Relaxed structures: Ru3GeSi2

Films of Ru3GeSi2 with (110) faces were cut to different thicknesses. Each has the bulk's composition, and bare surfaces. The in-plane lattice was held at the bulk's, and all atoms relaxed.

The (110) surface of Ru3GeSi2 (P4/mmm), 4.2 Å film, relaxed in r2SCAN (VASP):
12
Lattice="8.8708 0 0 0 4.1644 0 0 0 15.0768" pbc="T T F"
Ge 0 0 6.403
Ru 1.511 2.082 6.535
Ru 4.435 2.082 6.536
Ru 7.359 2.082 6.535
Si 2.967 0 6.591
Si 5.904 0 6.591
Ru 1.511 0 8.542
Ru 4.435 0 8.541
Ru 7.359 0 8.542
Si 2.967 2.082 8.485
Si 5.904 2.082 8.485
Ge 0 2.082 8.674

The (110) surface of Ru3GeSi2 (P4/mmm), 4.2 Å film, relaxed in PBEsol (Quantum ESPRESSO):
12
Lattice="8.8407 0 0 0 4.1537 0 0 0 15.0768" pbc="T T F"
Ge 0 0 6.397
Ru 1.506 2.077 6.542
Ru 4.42 2.077 6.542
Ru 7.335 2.077 6.542
Si 2.956 0 6.578
Si 5.885 0 6.578
Ru 1.506 0 8.535
Ru 4.42 0 8.534
Ru 7.335 0 8.535
Si 2.956 2.077 8.499
Si 5.885 2.077 8.499
Ge 0 2.077 8.679

The (110) surface of Ru3GeSi2 (P4/mmm), 6.2 Å film, relaxed in r2SCAN (VASP):
18
Lattice="8.8708 0 0 0 4.1644 0 0 0 17.1536" pbc="T T F"
Ge 0 0 6.197
Si 2.938 0 6.551
Si 5.932 0 6.551
Ru 1.502 2.082 6.59
Ru 4.435 2.082 6.625
Ru 7.369 2.082 6.59
Ru 1.536 0 8.577
Ru 4.435 0 8.577
Ru 7.335 0 8.577
Ge 0 2.082 8.577
Si 2.964 2.082 8.577
Si 5.907 2.082 8.577
Ru 4.435 2.082 10.528
Si 2.938 0 10.603
Si 5.932 0 10.603
Ru 1.502 2.082 10.563
Ru 7.369 2.082 10.563
Ge 0 0 10.956

The (110) surface of Ru3GeSi2 (P4/mmm), 6.2 Å film, relaxed in PBEsol (Quantum ESPRESSO):
18
Lattice="8.8407 0 0 0 4.1537 0 0 0 17.1536" pbc="T T F"
Ge 0 0 6.224
Si 2.936 0 6.545
Si 5.904 0 6.545
Ru 1.496 2.077 6.598
Ru 4.42 2.077 6.632
Ru 7.345 2.077 6.598
Ru 1.532 0 8.577
Ru 4.42 0 8.577
Ru 7.309 0 8.577
Ge 0 2.077 8.577
Si 2.953 2.077 8.577
Si 5.888 2.077 8.577
Ru 4.42 2.077 10.521
Si 2.936 0 10.609
Si 5.904 0 10.609
Ru 1.496 2.077 10.555
Ru 7.345 2.077 10.555
Ge 0 0 10.93

The (110) surface of Ru3GeSi2 (P4/mmm), 8.3 Å film, relaxed in r2SCAN (VASP):
24
Lattice="8.8708 0 0 0 4.1644 0 0 0 19.2304" pbc="T T F"
Ge 0 0 6.225
Si 2.972 0 6.544
Si 5.899 0 6.544
Ru 1.525 2.082 6.555
Ru 4.435 2.082 6.618
Ru 7.346 2.082 6.555
Ge 0 2.082 8.501
Si 2.96 2.082 8.55
Si 5.91 2.082 8.55
Ru 1.538 0 8.612
Ru 4.435 0 8.636
Ru 7.333 0 8.612
Ru 1.538 2.082 10.618
Ru 4.435 2.082 10.594
Ru 7.333 2.082 10.618
Ge 0 0 10.729
Si 2.96 0 10.681
Si 5.91 0 10.681
Ru 4.435 0 12.612
Ru 1.525 0 12.676
Ru 7.346 0 12.676
Si 2.972 2.082 12.687
Si 5.899 2.082 12.687
Ge 0 2.082 13.005

The (110) surface of Ru3GeSi2 (P4/mmm), 8.3 Å film, relaxed in PBEsol (Quantum ESPRESSO):
24
Lattice="8.8407 0 0 0 4.1537 0 0 0 19.2304" pbc="T T F"
Ge 0 0 6.252
Si 2.964 0 6.538
Si 5.877 0 6.538
Ru 1.52 2.077 6.569
Ru 4.42 2.077 6.629
Ru 7.321 2.077 6.569
Ge 0 2.077 8.515
Ru 1.531 0 8.614
Ru 4.42 0 8.639
Ru 7.31 0 8.614
Si 2.95 2.077 8.557
Si 5.891 2.077 8.557
Ru 1.531 2.077 10.616
Ru 4.42 2.077 10.591
Ru 7.31 2.077 10.616
Ge 0 0 10.715
Si 2.95 0 10.673
Si 5.891 0 10.673
Ru 4.42 0 12.601
Ru 1.52 0 12.661
Ru 7.321 0 12.661
Si 2.964 2.077 12.692
Si 5.877 2.077 12.692
Ge 0 2.077 12.979
